Relaxed structures: Ni5CoCu4Bi2

In Ni5CoCu4Bi2, every Ni atom was replaced by Pd, Pt or Au. Each began in the structure of Ni5CoCu4Bi2, and the atoms and the lattice relaxed within its symmetry.

Pd5CoCu4Bi2 (Cm), spin-polarized, relaxed in r2SCAN:
{"group": "Cm", "cell": {"a": 14.29, "b": 3.881, "c": 7.846, "beta": 121.59}, "sites": [["Bi", "2a", 0.1656, 0.5, 0.6638], ["Bi", "2a", 0.3329, 0, 0.3419], ["Co", "2a", 0, 0, 0.9973], ["Cu", "2a", 0.1476, 0.5, 0.149], ["Cu", "2a", 0.342, 0.5, 0.0651], ["Cu", "2a", 0.3487, 0, 0.8516], ["Cu", "2a", 0.4977, 0.5, 0.4962], ["Pd", "2a", 0.005, 0.5, 0.7686], ["Pd", "2a", 0.1548, 0, 0.3881], ["Pd", "2a", 0.1759, 0, 0.9419], ["Pd", "2a", 0.3406, 0.5, 0.6086], ["Pd", "2a", 0.4892, 0, 0.228]]}

Pt5CoCu4Bi2 (Cm), spin-polarized, relaxed in r2SCAN:
{"group": "Cm", "cell": {"a": 14.223, "b": 3.813, "c": 8.051, "beta": 120.51}, "sites": [["Bi", "2a", 0.1691, 0.5, 0.6669], ["Bi", "2a", 0.3297, 0, 0.3383], ["Co", "2a", 0.0008, 0, 0.9993], ["Cu", "2a", 0.1477, 0.5, 0.1487], ["Cu", "2a", 0.3371, 0.5, 0.0615], ["Cu", "2a", 0.3498, 0, 0.8534], ["Cu", "2a", 0.4974, 0.5, 0.493], ["Pt", "2a", 0.0085, 0.5, 0.7792], ["Pt", "2a", 0.1505, 0, 0.3861], ["Pt", "2a", 0.1773, 0, 0.9443], ["Pt", "2a", 0.3462, 0.5, 0.6108], ["Pt", "2a", 0.4859, 0, 0.2184]]}

Au5CoCu4Bi2 (Cm), spin-polarized, not the ground state, unstable to distortion according to a learned potential, relaxed in r2SCAN:
{"group": "Cm", "cell": {"a": 15.597, "b": 3.467, "c": 8.303, "beta": 111.06}, "sites": [["Au", "2a", 0.0364, 0.5, 0.7727], ["Au", "2a", 0.1151, 0, 0.3416], ["Au", "2a", 0.1929, 0, 0.954], ["Au", "2a", 0.3841, 0.5, 0.6617], ["Au", "2a", 0.462, 0, 0.2183], ["Bi", "2a", 0.1957, 0.5, 0.6531], ["Bi", "2a", 0.3051, 0, 0.3433], ["Co", "2a", 0.4963, 0.5, 0.9965], ["Cu", "2a", 0.1254, 0.5, 0.1151], ["Cu", "2a", 0.3299, 0.5, 0.0687], ["Cu", "2a", 0.3613, 0, 0.8806], ["Cu", "2a", 0.4959, 0.5, 0.4944]]}

Au5CoCu4Bi2 (Cm), held on the lattice of Ni5CoCu4Bi2, spin-polarized, relaxed in PBEsol:
{"group": "Cm", "cell": {"a": 13.474, "b": 3.754, "c": 7.171, "beta": 119.87}, "sites": [["Au", "2a", 0.1589, 0, 0.3856], ["Au", "2a", 0.1633, 0, 0.9372], ["Au", "2a", 0.3403, 0.5, 0.6062], ["Au", "2a", 0.4976, 0, 0.2116], ["Au", "2a", 0.4996, 0, 0.7866], ["Bi", "2a", 0.1623, 0.5, 0.6672], ["Bi", "2a", 0.3442, 0, 0.3326], ["Co", "2a", 0.492, 0.5, 0.9967], ["Cu", "2a", 0.0004, 0, 0.4951], ["Cu", "2a", 0.176, 0.5, 0.1731], ["Cu", "2a", 0.3279, 0, 0.841], ["Cu", "2a", 0.3376, 0.5, 0.0671]]}

Au5CoCu4Bi2 (Cm), held on the lattice of Ni5CoCu4Bi2, spin-polarized, relaxed in r2SCAN (doubtful):
{"group": "Cm", "cell": {"a": 13.735, "b": 3.917, "c": 6.787, "beta": 118.88}, "sites": [["Au", "2a", 0.0044, 0.5, 0.2144], ["Au", "2a", 0.1602, 0, 0.3969], ["Au", "2a", 0.338, 0.5, 0.6143], ["Au", "2a", 0.3492, 0.5, 0.0705], ["Au", "2a", 0.4931, 0, 0.7811], ["Bi", "2a", 0.1549, 0.5, 0.6781], ["Bi", "2a", 0.3348, 0, 0.3248], ["Co", "2a", 0.0139, 0, 0.0024], ["Cu", "2a", 0.0005, 0, 0.5114], ["Cu", "2a", 0.1602, 0, 0.9279], ["Cu", "2a", 0.1756, 0.5, 0.1557], ["Cu", "2a", 0.3151, 0, 0.8226]]}
